Relaxed structures: Al2O3

Biaxial strain was applied to Al2O3 in the (001) plane. Positive strain is tensile. The atoms and the rest of the lattice relaxed, so that the only stress is the imposed one.

Al2O3 (C2/m), -1.5% biaxial strain in the (001) plane, relaxed in PBEsol:
{"group": "C2/m", "cell": {"a": 11.635, "b": 2.875, "c": 5.685, "beta": 104.02}, "sites": [["Al", "4i", 0.0946, 0, 0.8005], ["Al", "4i", 0.1577, 0.5, 0.319], ["O", "4i", 0.0063, 0.5, 0.747], ["O", "4i", 0.1654, 0, 0.1119], ["O", "4i", 0.172, 0, 0.5627]]}

Al2O3 (C2/m), -3% biaxial strain in the (001) plane, relaxed in PBEsol:
{"group": "C2/m", "cell": {"a": 11.458, "b": 2.832, "c": 5.753, "beta": 104.18}, "sites": [["Al", "4i", 0.1002, 0, 0.8057], ["Al", "4i", 0.1568, 0.5, 0.3211], ["O", "4i", 0.0087, 0.5, 0.7534], ["O", "4i", 0.1701, 0, 0.5584], ["O", "4i", 0.1705, 0, 0.1158]]}

Al2O3 (C2/m), -4.5% biaxial strain in the (001) plane, relaxed in PBEsol (doubtful):
{"group": "C2/m", "cell": {"a": 11.282, "b": 2.788, "c": 5.86, "beta": 104.79}, "sites": [["Al", "4i", 0.1097, 0, 0.8117], ["Al", "4i", 0.1547, 0.5, 0.3234], ["O", "4i", 0.0133, 0.5, 0.7651], ["O", "4i", 0.1669, 0, 0.551], ["O", "4i", 0.1792, 0, 0.1226]]}

Al2O3 (C2/m), -4.5% biaxial strain in the (001) plane, other dimensions held, relaxed in PBEsol:
{"group": "C2/m", "cell": {"a": 11.281, "b": 2.788, "c": 5.621, "beta": 103.45}, "sites": [["Al", "4i", 0.1007, 0, 0.8079], ["Al", "4i", 0.1575, 0.5, 0.3216], ["O", "4i", 0.0077, 0.5, 0.7569], ["O", "4i", 0.1689, 0, 0.5563], ["O", "4i", 0.1751, 0, 0.1166]]}
